Crystal record: Co3RuGeSi3 (R3)

This crystal was modelled from Co3PtGeSi3 (R3; itself made from CoSi by substitution) by replacing Pt by Ru.

Method
Structure relaxed by PBE in a DFT program. Relaxed separately: the machine-learned potential MACE-MPA-0.

Computing times, on virtual CPUs of a shared Intel Xeon (Granite Rapids) server
Method | k-points | One run
PBE | 8×8×8 | 2.5 min on 4 CPUs
MACE-MPA-0 | n/a | under 1 s on 1 CPU
One run is the wall time to compute the 8-atom cell from scratch, at fixed geometry with those k-points, plus any analysis of its bands, orbitals and charges, which differs between methods.

The density of states is a broadened average over interpolated bands, and can be 20% or more from the value at the Fermi level itself. The spins were started parallel, and another order may lie lower.

Structure
{"space_group": "R3 (No. 146, hexagonal axes)", "abc_angstrom": [6.422, 6.422, 8.023], "angles": [90, 90, 120], "sites": [["Si", "9b", 0.071, 0.4461, 0.2773], ["Co", "9b", 0.3162, 0.4153, 0.0489], ["Ge", "3a", 0, 0, 0.1626], ["Ru", "3a", 0, 0, 0.8588]]}

Properties
Property | Method and value
Formation energy (eV/atom) | PBE gives −0.472, MACE-MPA-0 gives −0.508
Spin moment per atom (μB) | PBE gives 0.12
Volume per atom (Å³) | PBE gives 11.94, MACE-MPA-0 gives 11.79
Bulk modulus (GPa) | MACE-MPA-0 gives 212
Density of states at E_F (states/eV per atom) | PBE gives 0.56

It has no band gap in PBE, and the states at the Fermi level are mainly Co d.

Stability
At 0 K, MACE-MPA-0 finds no imaginary vibration in a supercell of 64 atoms.